Relaxed structures: Hg3SeTe2

Films of Hg3SeTe2 with (010) faces were cut to different thicknesses. Each has the bulk's composition, and bare surfaces. Indices refer to the conventional cell of the ordered crystal (Imm2). On the cubic axes of the simpler crystal in which Se and Te aren't told apart, (010) is of the type {110}. The in-plane lattice was held at the bulk's, and all atoms relaxed.

The (010) surface of Hg3SeTe2 (Imm2), 6.8 Å film, relaxed in r2SCAN:
6
Lattice="4.5663 0.0002 0 -0.0003 6.4194 0 0 0 17.4999" pbc="T T F"
Te 2.283 1.507 6.279
Hg 0 0.12 7.052
Hg 2.283 2.872 8.75
Se 0 4.512 8.75
Hg 0 0.12 10.448
Te 2.283 1.507 11.221

The (010) surface of Hg3SeTe2 (Imm2), 6.8 Å film, relaxed in PBEsol:
6
Lattice="4.5222 0.0002 0 -0.0003 6.3669 0 0 0 17.4999" pbc="T T F"
Te 2.261 1.494 6.302
Hg 0 0.117 7.074
Hg 2.261 2.864 8.75
Se 0 4.463 8.75
Hg 0 0.117 10.426
Te 2.261 1.494 11.198

The (010) surface of Hg3SeTe2 (Imm2), 13.6 Å film, relaxed in r2SCAN:
12
Lattice="4.5663 0.0002 0 -0.0003 6.4194 0 0 0 24.2791" pbc="T T F"
Te 2.283 1.474 6.224
Hg 0 0.195 7.178
Hg 2.283 3.155 8.451
Se 0 4.6 8.845
Te 2.283 1.435 10.844
Hg 0 6.199 11.122
Hg 2.283 2.989 13.157
Te 0 4.645 13.435
Se 2.283 1.39 15.434
Hg 0 6.365 15.828
Hg 2.283 3.405 17.101
Te 0 4.683 18.055

The (010) surface of Hg3SeTe2 (Imm2), 13.6 Å film, relaxed in PBEsol:
12
Lattice="4.5222 0.0002 0 -0.0003 6.3669 0 0 0 24.2791" pbc="T T F"
Te 2.261 1.476 6.282
Hg 0 0.192 7.206
Hg 2.261 3.102 8.532
Se 0 4.557 8.86
Te 2.261 1.44 10.889
Hg 0 6.151 11.068
Hg 2.261 2.967 13.211
Te 0 4.623 13.39
Se 2.261 1.373 15.419
Hg 0 6.285 15.747
Hg 2.261 3.376 17.073
Te 0 4.66 17.997

The (010) surface of Hg3SeTe2 (Imm2), 20.3 Å film, relaxed in r2SCAN:
18
Lattice="4.5663 0.0002 0 -0.0003 6.4194 0 0 0 31.0583" pbc="T T F"
Te 2.283 1.527 6.2
Hg 0 0.226 7.108
Hg 2.283 3.125 8.495
Se 0 4.619 8.76
Te 2.283 1.489 10.891
Hg 0 6.232 10.96
Hg 2.283 2.98 13.302
Te 0 4.662 13.293
Se 2.283 1.46 15.529
Hg 0 6.41 15.529
Hg 2.283 2.98 17.757
Te 0 4.662 17.765
Hg 0 6.232 20.099
Te 2.283 1.489 20.167
Se 0 4.619 22.298
Hg 2.283 3.125 22.563
Hg 0 0.226 23.951
Te 2.283 1.527 24.859

The (010) surface of Hg3SeTe2 (Imm2), 20.3 Å film, relaxed in PBEsol:
18
Lattice="4.5222 0.0002 0 -0.0003 6.3669 0 0 0 31.0583" pbc="T T F"
Te 2.261 1.512 6.285
Hg 0 0.209 7.178
Hg 2.261 3.088 8.573
Se 0 4.569 8.825
Te 2.261 1.483 10.945
Hg 0 6.181 10.979
Hg 2.261 2.97 13.329
Te 0 4.638 13.308
Se 2.261 1.457 15.529
Hg 0 6.364 15.529
Hg 2.261 2.97 17.729
Te 0 4.638 17.75
Te 2.261 1.483 20.113
Hg 0 6.181 20.08
Se 0 4.569 22.234
Hg 2.261 3.088 22.485
Hg 0 0.209 23.881
Te 2.261 1.512 24.773
